Relaxed structures: Ca2RuAgO6

In Ca2RuAgO6, one Ca atom in 14 (site 1 of 2) was replaced by K or Sr. All runs used one cell of 70 atoms, in which the atoms and the lattice relaxed.

Ca2RuAgO6 (R3), spin-polarized, relaxed in r2SCAN:
{"group": "R3", "cell": {"a": 5.606, "c": 13.825}, "sites": [["Ag", "3a", 0, 0, 0.0041], ["Ca", "3a", 0, 0, 0.2351], ["Ca", "3a", 0, 0, 0.737], ["O", "9b", 0.0355, 0.7497, 0.6042], ["O", "9b", 0.0769, 0.346, 0.1127], ["Ru", "3a", 0, 0, 0.5119]]}

Ca2RuAgO6 (R3), spin-polarized, relaxed in r2SCAN+D3(BJ)-ATM:
{"group": "R3", "cell": {"a": 5.596, "c": 13.725}, "sites": [["Ag", "3a", 0, 0, 0.9956], ["Ca", "3a", 0, 0, 0.262], ["Ca", "3a", 0, 0, 0.7638], ["O", "9b", 0.0117, 0.4098, 0.2212], ["O", "9b", 0.0832, 0.703, 0.0625], ["Ru", "3a", 0, 0, 0.4885]]}

Ca2RuAgO6 (R3), spin-polarized, relaxed in HSE06:
{"group": "R3", "cell": {"a": 5.571, "c": 13.941}, "sites": [["Ag", "3a", 0, 0, 0.996], ["Ca", "3a", 0, 0, 0.2633], ["Ca", "3a", 0, 0, 0.7665], ["O", "9b", 0.0132, 0.4125, 0.2204], ["O", "9b", 0.0832, 0.7065, 0.0619], ["Ru", "3a", 0, 0, 0.4883]]}

Ca2RuAgO6 (R3), spin-polarized, relaxed in HISS:
{"group": "R3", "cell": {"a": 5.541, "c": 13.733}, "sites": [["Ag", "3a", 0, 0, 0.0061], ["Ca", "3a", 0, 0, 0.2375], ["Ca", "3a", 0, 0, 0.7393], ["O", "9b", 0.0374, 0.6184, 0.2708], ["O", "9b", 0.0817, 0.3446, 0.1109], ["Ru", "3a", 0, 0, 0.5111]]}

K substituting for Ca (site 1 of 2) in Ca2RuAgO6 (R3), 1 in 14, spin-polarized, relaxed in r2SCAN:
{"group": "R3", "cell": {"a": 14.906, "c": 13.766}, "sites": [["Ag", "3a", 0, 0, 0.9947], ["Ag", "9b", 0.0484, 0.238, 0.6632], ["Ag", "9b", 0.1475, 0.7168, 0.9967], ["Ca", "3a", 0, 0, 0.2619], ["Ca", "9b", 0.0487, 0.2403, 0.9274], ["Ca", "9b", 0.0493, 0.2384, 0.4328], ["Ca", "9b", 0.1401, 0.7125, 0.7622], ["Ca", "9b", 0.1418, 0.7216, 0.2639], ["K", "3a", 0, 0, 0.7392], ["O", "9b", 0.0017, 0.6416, 0.064], ["O", "9b", 0.0263, 0.5497, 0.2188], ["O", "9b", 0.0264, 0.915, 0.3957], ["O", "9b", 0.0296, 0.3379, 0.2198], ["O", "9b", 0.0394, 0.595, 0.5568], ["O", "9b", 0.0395, 0.8547, 0.7299], ["O", "9b", 0.0727, 0.1523, 0.0597], ["O", "9b", 0.0814, 0.5763, 0.8866], ["O", "9b", 0.1195, 0.0196, 0.5558], ["O", "9b", 0.1226, 0.3892, 0.727], ["O", "9b", 0.1305, 0.3497, 0.0613], ["O", "9b", 0.1447, 0.0784, 0.8954], ["O", "9b", 0.1728, 0.055, 0.2184], ["O", "9b", 0.1738, 0.404, 0.4007], ["Ru", "3a", 0, 0, 0.4887], ["Ru", "9b", 0.0456, 0.2367, 0.1527], ["Ru", "9b", 0.1427, 0.714, 0.4922]]}

K substituting for Ca (site 1 of 2) in Ca2RuAgO6 (R3), 1 in 14, spin-polarized, relaxed in PBEsol:
{"group": "R3", "cell": {"a": 14.849, "c": 13.757}, "sites": [["Ag", "3a", 0, 0, 0.9918], ["Ag", "9b", 0.0477, 0.2384, 0.665], ["Ag", "9b", 0.1503, 0.7183, 0.999], ["Ca", "3a", 0, 0, 0.2601], ["Ca", "9b", 0.0489, 0.2385, 0.9301], ["Ca", "9b", 0.0499, 0.2397, 0.4364], ["Ca", "9b", 0.1383, 0.7201, 0.2658], ["Ca", "9b", 0.1385, 0.7104, 0.7642], ["K", "3a", 0, 0, 0.7384], ["O", "9b", 0.0037, 0.6421, 0.0669], ["O", "9b", 0.0253, 0.5479, 0.2203], ["O", "9b", 0.0257, 0.3357, 0.2199], ["O", "9b", 0.0314, 0.9197, 0.3932], ["O", "9b", 0.0393, 0.8554, 0.7292], ["O", "9b", 0.0405, 0.5954, 0.5563], ["O", "9b", 0.0734, 0.1522, 0.0605], ["O", "9b", 0.0806, 0.5731, 0.8845], ["O", "9b", 0.12, 0.0243, 0.5523], ["O", "9b", 0.1254, 0.348, 0.0623], ["O", "9b", 0.1266, 0.3918, 0.7277], ["O", "9b", 0.1448, 0.0765, 0.8917], ["O", "9b", 0.1731, 0.0564, 0.2178], ["O", "9b", 0.1737, 0.4026, 0.3987], ["Ru", "3a", 0, 0, 0.4846], ["Ru", "9b", 0.0434, 0.2363, 0.1518], ["Ru", "9b", 0.142, 0.7135, 0.4907]]}

K substituting for Ca (site 1 of 2) in Ca2RuAgO6 (R3), 1 in 14, spin-polarized, relaxed in r2SCAN+D3(BJ)-ATM:
{"group": "R3", "cell": {"a": 14.882, "c": 13.661}, "sites": [["Ag", "3a", 0, 0, 0.0059], ["Ag", "9b", 0.05, 0.8142, 0.6704], ["Ag", "9b", 0.1439, 0.4289, 0.0036], ["Ca", "3a", 0, 0, 0.7396], ["Ca", "9b", 0.0458, 0.807, 0.906], ["Ca", "9b", 0.0544, 0.8084, 0.4039], ["Ca", "9b", 0.1417, 0.4266, 0.7403], ["Ca", "9b", 0.144, 0.4282, 0.2353], ["K", "3a", 0, 0, 0.2598], ["O", "9b", 0.0049, 0.3633, 0.1125], ["O", "9b", 0.0165, 0.4644, 0.2721], ["O", "9b", 0.0198, 0.1198, 0.4442], ["O", "9b", 0.027, 0.6917, 0.2687], ["O", "9b", 0.0553, 0.4553, 0.6059], ["O", "9b", 0.0554, 0.1729, 0.7809], ["O", "9b", 0.0663, 0.9213, 0.1033], ["O", "9b", 0.0709, 0.5071, 0.9328], ["O", "9b", 0.1111, 0.7387, 0.7761], ["O", "9b", 0.1115, 0.0851, 0.6047], ["O", "9b", 0.1445, 0.7844, 0.1137], ["O", "9b", 0.1519, 0.0723, 0.9402], ["O", "9b", 0.1713, 0.7566, 0.446], ["O", "9b", 0.184, 0.1445, 0.2702], ["Ru", "3a", 0, 0, 0.5113], ["Ru", "9b", 0.0473, 0.8089, 0.1743], ["Ru", "9b", 0.1422, 0.43, 0.5134]]}

K substituting for Ca (site 1 of 2) in Ca2RuAgO6 (R3), 1 in 14, spin-polarized, relaxed in HSE06:
{"group": "R3", "cell": {"a": 14.854, "c": 14.065}, "sites": [["Ag", "3a", 0, 0, 0.9999], ["Ag", "9b", 0.0484, 0.2396, 0.6653], ["Ag", "9b", 0.1453, 0.7165, 0.9968], ["Ca", "3a", 0, 0, 0.2689], ["Ca", "9b", 0.0485, 0.235, 0.4364], ["Ca", "9b", 0.0509, 0.244, 0.9286], ["Ca", "9b", 0.1408, 0.7144, 0.768], ["Ca", "9b", 0.147, 0.7257, 0.2661], ["K", "3a", 0, 0, 0.7388], ["O", "9b", 0.0206, 0.9097, 0.3988], ["O", "9b", 0.0263, 0.6903, 0.3923], ["O", "9b", 0.0278, 0.5571, 0.2125], ["O", "9b", 0.0305, 0.3369, 0.2152], ["O", "9b", 0.0381, 0.85, 0.7319], ["O", "9b", 0.0403, 0.5949, 0.5558], ["O", "9b", 0.0743, 0.1536, 0.0581], ["O", "9b", 0.0807, 0.5767, 0.8847], ["O", "9b", 0.1169, 0.0151, 0.5591], ["O", "9b", 0.1218, 0.3891, 0.7244], ["O", "9b", 0.1342, 0.3529, 0.0599], ["O", "9b", 0.1468, 0.0799, 0.8935], ["O", "9b", 0.1707, 0.0511, 0.2156], ["O", "9b", 0.1716, 0.4018, 0.4029], ["Ru", "3a", 0, 0, 0.4916], ["Ru", "9b", 0.0472, 0.2364, 0.1512], ["Ru", "9b", 0.1446, 0.7156, 0.4924]]}

K substituting for Ca (site 1 of 2) in Ca2RuAgO6 (R3), 1 in 14, spin-polarized, relaxed in HISS:
{"group": "R3", "cell": {"a": 14.762, "c": 13.912}, "sites": [["Ag", "3a", 0, 0, 0.9978], ["Ag", "9b", 0.0492, 0.2404, 0.6621], ["Ag", "9b", 0.1437, 0.7147, 0.9948], ["Ca", "3a", 0, 0, 0.2683], ["Ca", "9b", 0.0472, 0.2347, 0.4319], ["Ca", "9b", 0.0514, 0.2449, 0.9271], ["Ca", "9b", 0.1429, 0.716, 0.7676], ["Ca", "9b", 0.1501, 0.726, 0.2629], ["K", "3a", 0, 0, 0.7369], ["O", "9b", 0.0176, 0.9065, 0.4007], ["O", "9b", 0.0273, 0.5566, 0.2116], ["O", "9b", 0.0289, 0.6894, 0.3916], ["O", "9b", 0.0324, 0.3387, 0.2175], ["O", "9b", 0.0399, 0.5955, 0.5583], ["O", "9b", 0.0407, 0.8504, 0.7328], ["O", "9b", 0.0728, 0.1503, 0.0578], ["O", "9b", 0.0808, 0.5781, 0.8868], ["O", "9b", 0.1158, 0.0117, 0.5612], ["O", "9b", 0.1183, 0.3864, 0.7247], ["O", "9b", 0.1393, 0.3533, 0.061], ["O", "9b", 0.1453, 0.0799, 0.8949], ["O", "9b", 0.1708, 0.0498, 0.2166], ["O", "9b", 0.1719, 0.4051, 0.4043], ["Ru", "3a", 0, 0, 0.4915], ["Ru", "9b", 0.0485, 0.2374, 0.1515], ["Ru", "9b", 0.1455, 0.7156, 0.4931]]}

Sr substituting for Ca (site 1 of 2) in Ca2RuAgO6 (R3), 1 in 14, spin-polarized, relaxed in r2SCAN:
{"group": "R3", "cell": {"a": 14.883, "c": 13.758}, "sites": [["Ag", "3a", 0, 0, 0.0071], ["Ag", "9b", 0.0491, 0.8129, 0.6695], ["Ag", "9b", 0.1396, 0.4253, 0.0045], ["Ca", "3a", 0, 0, 0.7387], ["Ca", "9b", 0.0465, 0.8078, 0.9024], ["Ca", "9b", 0.0485, 0.806, 0.4033], ["Ca", "9b", 0.1427, 0.4278, 0.234], ["Ca", "9b", 0.1454, 0.43, 0.7387], ["O", "9b", 0.0019, 0.6409, 0.934], ["O", "9b", 0.0035, 0.3601, 0.1133], ["O", "9b", 0.0159, 0.4651, 0.2711], ["O", "9b", 0.021, 0.1191, 0.4422], ["O", "9b", 0.0543, 0.1723, 0.78], ["O", "9b", 0.0587, 0.457, 0.606], ["O", "9b", 0.0649, 0.9271, 0.1139], ["O", "9b", 0.07, 0.5075, 0.9372], ["O", "9b", 0.1108, 0.7368, 0.776], ["O", "9b", 0.1123, 0.0851, 0.6036], ["O", "9b", 0.1496, 0.7916, 0.1114], ["O", "9b", 0.1507, 0.0734, 0.9384], ["O", "9b", 0.1696, 0.7571, 0.4457], ["O", "9b", 0.1772, 0.1345, 0.271], ["Ru", "3a", 0, 0, 0.512], ["Ru", "9b", 0.0478, 0.8081, 0.1765], ["Ru", "9b", 0.1429, 0.4295, 0.5126], ["Sr", "3a", 0, 0, 0.2585]]}

Sr substituting for Ca (site 1 of 2) in Ca2RuAgO6 (R3), 1 in 14, spin-polarized, relaxed in PBEsol:
{"group": "R3", "cell": {"a": 14.836, "c": 13.771}, "sites": [["Ag", "3a", 0, 0, 0.9932], ["Ag", "9b", 0.0475, 0.2415, 0.6644], ["Ag", "9b", 0.1477, 0.7168, 0.9997], ["Ca", "3a", 0, 0, 0.263], ["Ca", "9b", 0.0481, 0.239, 0.4363], ["Ca", "9b", 0.0483, 0.236, 0.9302], ["Ca", "9b", 0.1383, 0.7159, 0.2651], ["Ca", "9b", 0.1404, 0.7119, 0.7672], ["O", "9b", 0.0238, 0.5428, 0.221], ["O", "9b", 0.0243, 0.3347, 0.219], ["O", "9b", 0.0271, 0.6914, 0.3997], ["O", "9b", 0.0303, 0.9179, 0.3962], ["O", "9b", 0.0401, 0.8645, 0.7278], ["O", "9b", 0.0423, 0.5966, 0.5558], ["O", "9b", 0.0748, 0.1519, 0.0615], ["O", "9b", 0.0787, 0.574, 0.8857], ["O", "9b", 0.1195, 0.0236, 0.556], ["O", "9b", 0.1271, 0.3943, 0.7275], ["O", "9b", 0.1278, 0.3482, 0.0625], ["O", "9b", 0.1384, 0.0722, 0.8831], ["O", "9b", 0.1715, 0.0542, 0.2188], ["O", "9b", 0.1735, 0.4008, 0.3957], ["Ru", "3a", 0, 0, 0.4864], ["Ru", "9b", 0.0452, 0.2365, 0.1525], ["Ru", "9b", 0.1413, 0.7141, 0.4884], ["Sr", "3a", 0, 0, 0.7426]]}

Sr substituting for Ca (site 1 of 2) in Ca2RuAgO6 (R3), 1 in 14, spin-polarized, relaxed in r2SCAN+D3(BJ)-ATM:
{"group": "R3", "cell": {"a": 14.861, "c": 13.67}, "sites": [["Ag", "3a", 0, 0, 0.0073], ["Ag", "9b", 0.049, 0.8128, 0.6697], ["Ag", "9b", 0.1395, 0.4254, 0.0046], ["Ca", "3a", 0, 0, 0.7399], ["Ca", "9b", 0.0465, 0.8078, 0.9034], ["Ca", "9b", 0.0484, 0.806, 0.4042], ["Ca", "9b", 0.1426, 0.4277, 0.2352], ["Ca", "9b", 0.1454, 0.43, 0.7395], ["O", "9b", 0.0017, 0.6408, 0.934], ["O", "9b", 0.004, 0.3602, 0.1127], ["O", "9b", 0.0161, 0.4655, 0.271], ["O", "9b", 0.021, 0.1193, 0.4419], ["O", "9b", 0.0547, 0.1725, 0.7793], ["O", "9b", 0.0583, 0.4566, 0.6059], ["O", "9b", 0.0648, 0.9274, 0.1132], ["O", "9b", 0.0703, 0.5076, 0.9373], ["O", "9b", 0.1108, 0.737, 0.7754], ["O", "9b", 0.1124, 0.0853, 0.6038], ["O", "9b", 0.1498, 0.7917, 0.111], ["O", "9b", 0.1504, 0.0731, 0.9382], ["O", "9b", 0.1693, 0.7568, 0.445], ["O", "9b", 0.1774, 0.1343, 0.271], ["Ru", "3a", 0, 0, 0.512], ["Ru", "9b", 0.0477, 0.8081, 0.1763], ["Ru", "9b", 0.1428, 0.4295, 0.5121], ["Sr", "3a", 0, 0, 0.2592]]}

Sr substituting for Ca (site 1 of 2) in Ca2RuAgO6 (R3), 1 in 14, spin-polarized, relaxed in HSE06:
{"group": "R3", "cell": {"a": 14.793, "c": 13.887}, "sites": [["Ag", "3a", 0, 0, 0.9934], ["Ag", "9b", 0.0479, 0.2413, 0.6617], ["Ag", "9b", 0.1456, 0.7155, 0.9966], ["Ca", "3a", 0, 0, 0.2622], ["Ca", "9b", 0.0486, 0.2388, 0.4335], ["Ca", "9b", 0.0488, 0.2367, 0.9285], ["Ca", "9b", 0.1395, 0.7143, 0.2638], ["Ca", "9b", 0.1413, 0.7136, 0.7657], ["O", "9b", 0.0243, 0.5404, 0.2215], ["O", "9b", 0.0252, 0.9126, 0.3959], ["O", "9b", 0.0276, 0.6932, 0.3982], ["O", "9b", 0.028, 0.3377, 0.2199], ["O", "9b", 0.0406, 0.5972, 0.5565], ["O", "9b", 0.0446, 0.867, 0.7286], ["O", "9b", 0.0724, 0.1492, 0.0616], ["O", "9b", 0.0793, 0.5765, 0.8875], ["O", "9b", 0.1183, 0.0198, 0.5568], ["O", "9b", 0.1218, 0.3904, 0.7273], ["O", "9b", 0.1343, 0.3504, 0.0618], ["O", "9b", 0.1378, 0.0737, 0.8868], ["O", "9b", 0.1731, 0.0541, 0.22], ["O", "9b", 0.1736, 0.4051, 0.3955], ["Ru", "3a", 0, 0, 0.4886], ["Ru", "9b", 0.047, 0.2374, 0.1548], ["Ru", "9b", 0.1417, 0.7146, 0.49], ["Sr", "3a", 0, 0, 0.7453]]}
